Magnetic moments of Ba2LaFe3O7 (Fmmm)

The starting structure is that of Ba2LaCu3O7 (Pmmm), with Cu replaced by Fe.

Method
VASP relaxed the atoms and the lattice in PBE+U, with PBE PAW potentials (O, Fe_pv, Ba_sv_GW, La), a 520 eV cutoff, Gaussian smearing of 0.05 eV, U = 5.3 eV on Fe d and 4×4×4 k-points along the computed cell's own vectors. r2SCAN was run once at that geometry, with no U, from the same starting spins. The spins are collinear and spin–orbit coupling is left out, so no moment has an orbital part. An atom's moment is the part within a sphere round it, so the atoms' moments needn't add up to the cell's. In a test, such moments on V to Ni lay typically 0.2 to 0.4 μB from measured ordered moments. In a test, a search of spin orders like the one below ended with antiparallel spins for three in four known antiferromagnets, and with parallel ones for seven in eight ferromagnets.

Computing times, on virtual CPUs of a shared Intel Xeon server
Method | k-points | Work | Runs | Total CPU time
PBE+U (VASP) | 4×4×4 | 1 cell of 26 atoms, relaxed | 24 | 30 h
r2SCAN (VASP) | 4×4×4 | 1 cell of 26 atoms, fixed geometry | 1 | 3.5 h
A total includes any relaxation, mostly from another method's geometry, and further runs for band edges, spin states, other properties or references, whose cells and meshes can differ.

A machine-learned potential finds that the relaxed structure, once disturbed, distorts and gains about 9 meV per atom or more. The PBE+U formation energy is against the pure elements, each relaxed by the same method but with no U on Fe. It includes the fitted corrections of Wang et al. (2021) that the Materials Project uses: −0.687 eV for each O and −2.256 eV for each Fe. In a test on known compounds, such values lay typically 0.05 eV per atom from measured enthalpies, and over 0.18 in one case of ten. It doesn't show whether the crystal is stable against other compounds.

Results
Property | Method and value
Net spin moment of the 26-atom cell | PBE+U gives 2.00 μB, r2SCAN gives 1.99 μB
Formation energy | PBE+U gives −2.497 eV/atom
Volume | PBE+U gives 14.88 Å³ per atom

In PBE+U the state given has antiparallel spins that don't cancel, and a gap at the computed k-points. Its spins started with sizes of 5 μB on Fe. The cell was doubled to hold this order. The crystal was first relaxed from a start with parallel spins, and two other patterns of signs were then tried at that geometry. The lower lay 47 meV per atom of Fe below the first state, so it was relaxed in its turn and is the one given. The first had parallel spins, with a net moment of 26.00 μB for this cell. An order that wasn't tried may lie lower. The relaxation kept the symmetry of the atoms and their starting spins. Any distortions of under 0.02 Å were then averaged out. The crystal started in the space group Pmmm and ended in Fmmm. That change may belong to this one state at 0 K, and need not be seen in a sample.

Structure
The crystal is orthorhombic (Fmmm). Its 26-atom cell in extended XYZ format, in Å:
26
Lattice="-3.9099 -4.1465 0 -3.9099 4.1465 0 -3.9099 0 -11.9351" pbc="T T T"
O -5.865 -2.073 -1.946
O -5.865 0.075 0
O -9.775 0.114 -7.529
O -3.914 2.073 -4.456
O -5.865 -2.073 -9.88
O -1.955 -0.114 -4.406
O -7.816 -2.073 -7.479
O -5.865 2.073 -2.055
O -1.955 -0.075 0
O -5.865 -0.114 -7.529
O -3.906 -2.073 -4.456
O -5.865 2.073 -9.99
O -5.865 0.114 -4.406
O -7.824 2.073 -7.479
Fe -5.865 -2.073 -7.957
Fe -5.865 -2.073 -4.032
Fe -1.955 -2.073 0
Fe -5.865 2.073 -7.903
Fe -5.865 2.073 -3.978
Fe -1.955 2.073 0
Ba -3.91 0 -9.828
Ba -3.91 0 -2.107
Ba -7.82 0 -9.828
Ba -7.82 0 -2.107
La -3.91 0 -5.968
La -7.82 0 -5.968

Spin moments in μB, in the same order of atoms:
PBE+U: 0.03 0.01 0.08 0.06 0.10 0.08 0.06 0.10 0.01 0.08 0.06 0.03 0.08 0.06 4.15 −3.62 −3.65 −3.62 4.15 3.69 0.00 0.00 0.00 0.00 0.00 0.00
r2SCAN: 0.05 −0.01 0.09 0.05 0.11 0.09 0.05 0.11 −0.01 0.09 0.05 0.05 0.09 0.05 3.89 −3.38 −3.48 −3.38 3.89 3.54 0.00 0.00 0.00 0.00 0.00 0.00